Sc3Pt2Ga (P4/mmm)

This crystal was built from Sc3Pt2In (P4/mmm) by replacing In by Ga.

How was it computed?
r2SCAN: meta-GGA DFT (our DFT code), gave the structure
HSE06: hybrid DFT (our DFT code), relaxed for itself

Computing times, on virtual CPUs of a shared AMD EPYC server
Method | k-points | One run
r2SCAN (our DFT code) | 12×12×4 | 43 s on 1 CPU
r2SCAN (VASP) | 12×12×4 | not given
MS1 (VASP) | 12×12×4 | not given
r2SCAN+SOC (our DFT code) | 12×12×4 | 1.8 min on 1 CPU
HSE06 (our DFT code) | 10×10×3 | 58 s on 4 CPUs
One run is the wall time to compute the 6-atom cell from scratch, at fixed geometry with those k-points, plus any analysis of its bands, orbitals and charges, which differs between methods.

The plasma energy is the unscreened one, from the bands' slopes on the Fermi surface, which was sampled on a fine grid of its own, and not on the k-mesh. It is not the plasmon's energy, which is shifted by transitions between bands. Among metals that have been measured, Drude fits to optical data mostly come within 10% of such values for simple and noble metals. They are up to about 40% lower for transition metals and their compounds, and lower still for strongly correlated ones. The mean over directions is a root mean square, and can be far from the value in any one direction: here the values in the basal plane and along c differ by a factor of up to 1.5. Spin-orbit coupling can matter with Pt: in tests on metals with 5d elements, it lowered the plasma energy by 5% typically and 17% at most. The product ρλ of resistivity and mean free path follows from the Fermi surface alone, which was sampled on a fine grid of its own, and not on the k-mesh. It assumes one mean free path λ for all electrons, and gives neither ρ nor λ by itself. The smaller it is, the less resistivity a thin film's or wire's surfaces add. As a guide to real films it is rough: among metals that have been measured, fits to resistivity against thickness match it for some, and are larger for most, at times tenfold. The mean over directions is a harmonic one, and can be far from the value in any one direction: here the values in the basal plane and along c differ by a factor of up to 2.3. Spin-orbit coupling can matter with Pt: in tests on W and Pt, it raised ρλ by 10 to 25%. HSE06 tends to make a metal's bands too wide and its moments too large, so a GGA is often nearer to measurement.

What does the calculation predict?
Method | Formation energy (eV/atom) | Volume per atom (Å³) | Drude plasma energy (mean over directions), in eV | Resistivity times mean free path, ρλ (mean over directions), in 10⁻¹⁶ Ω m²
r2SCAN | −1.116 | 17.99 | 4.84 | 13.4
HSE06 | −1.157 | 18.07 | n/a | n/a

It has no band gap in r2SCAN. It has none in HSE06 either.

What is known of its stability?
At 0 K, PBEsol in our DFT code finds an imaginary vibration in a supercell of 192 atoms, which may only come from too few k-points, though HSE06 finds no imaginary vibration at the zone centre.

Where are the atoms?
data_Sc3Pt2Ga
_symmetry_space_group_name_H-M 'P4/mmm'
_symmetry_Int_Tables_number 123
_cell_length_a 3.361
_cell_length_b 3.361
_cell_length_c 9.555
_cell_angle_alpha 90
_cell_angle_beta 90
_cell_angle_gamma 90
loop_
_atom_site_label
_atom_site_fract_x
_atom_site_fract_y
_atom_site_fract_z
Sc1 0 0 0
Sc2 0 0 0.3272
Ga1 0.5 0.5 0.5
Pt1 0.5 0.5 0.1677